Relaxed structures: HfO2

In HfO2, every O atom was replaced by S or Se. Each began in the structure of HfO2, and the atoms and the lattice relaxed within its symmetry.

HfO2 (Pca21), relaxed in r2SCAN (VASP):
{"group": "Pca2_1", "cell": {"a": 5.222, "b": 5.008, "c": 5.037}, "sites": [["Hf", "4a", 0.0329, 0.2328, 0.0005], ["O", "4a", 0.133, 0.4298, 0.361], ["O", "4a", 0.2327, 0.9609, 0.7498]]}

HfO2 (Pca21), relaxed in OFR2 (VASP):
{"group": "Pca2_1", "cell": {"a": 5.207, "b": 4.997, "c": 5.023}, "sites": [["Hf", "4a", 0.0332, 0.2323, 0.9993], ["O", "4a", 0.132, 0.4283, 0.3618], ["O", "4a", 0.2344, 0.9594, 0.7501]]}

HfS2 (Pca21), relaxed in r2SCAN (VASP):
{"group": "Pca2_1", "cell": {"a": 6.356, "b": 6.038, "c": 6.138}, "sites": [["Hf", "4a", 0.0569, 0.2218, 0.9931], ["S", "4a", 0.118, 0.4156, 0.3771], ["S", "4a", 0.249, 0.9378, 0.2411]]}

HfS2 (Pca21), relaxed in OFR2 (VASP):
{"group": "Pca2_1", "cell": {"a": 6.321, "b": 5.997, "c": 6.093}, "sites": [["Hf", "4a", 0.0578, 0.2207, 0.9922], ["S", "4a", 0.1164, 0.4147, 0.3777], ["S", "4a", 0.2482, 0.9348, 0.2413]]}

HfSe2 (Pca21), relaxed in r2SCAN (VASP):
{"group": "Pca2_1", "cell": {"a": 6.663, "b": 6.356, "c": 6.455}, "sites": [["Hf", "4a", 0.0593, 0.2218, 0.993], ["Se", "4a", 0.1166, 0.4152, 0.3775], ["Se", "4a", 0.2472, 0.9362, 0.2408]]}

HfSe2 (Pca21), relaxed in OFR2 (VASP):
{"group": "Pca2_1", "cell": {"a": 6.618, "b": 6.304, "c": 6.398}, "sites": [["Hf", "4a", 0.0598, 0.2209, 0.992], ["Se", "4a", 0.1147, 0.4143, 0.3783], ["Se", "4a", 0.2468, 0.9333, 0.2409]]}
